Orthorhombic SnSi4Ge5 from first principles

The starting structure is that of SiGe (F-43m), with 1/5 of the Si replaced by Sn in one ordered arrangement.

How was it computed?
We optimised the atoms and lattice with plane-wave PBE in VASP, keeping the symmetry. We then ran the hybrid HSE06@PBE (GPAW) on the result. For comparison we relaxed it with the machine-learned potential MACE-MPA-0.

Computing times, on virtual CPUs of a shared server
Method | k-points | One run
PBE (VASP) | 7×7×7 | not given
HSE06@PBE (GPAW) | 4×4×4 | 18 min on 4 CPUs
MACE-MPA-0 | n/a | under 1 s on 1 CPU
One run is the wall time to compute the 10-atom cell from scratch, at fixed geometry with those k-points, plus any analysis of its bands, orbitals and charges, which differs between methods.

The HSE06@PBE k-mesh misses a band edge, which was reached by a step of 0.13 eV along the PBE bands.

Where are the atoms?
Orthorhombic, Imm2 (No. 44), with a = 4.036 Å, b = 20.197 Å, c = 5.712 Å
Si 4d (0, 0.2038, 0.002), 4d (0, 0.3962, 0.999)
Ge 4d (0, 0.1089, 0.260), 4d (0, 0.3003, 0.258), 2b (0, 1/2, 0.211)
Sn 2a (0, 0, 0.999)

Si has 4 Ge at 2.42 to 2.45 Å; Sn has 4 Ge at 2.61 to 2.66 Å.

What does the calculation predict?
Property | Method and value
Band gap (eV) | PBE gives 0.30, HSE06@PBE gives 0.80
Formation energy (eV/atom) | PBE gives 0.048, MACE-MPA-0 gives 0.054
Volume per atom (Å³) | PBE gives 23.28, MACE-MPA-0 gives 22.97
Bulk modulus (GPa) | MACE-MPA-0 gives 68
Harmonic-mean hole mass (m_e) | PBE gives 0.10

In PBE the gap is nearly direct; the valence edge is mainly Ge p and Sn p.

What is known of its stability?
At 0 K, MACE-MPA-0 finds no imaginary vibration in a supercell of 80 atoms. In PBE it is unstable against its elements.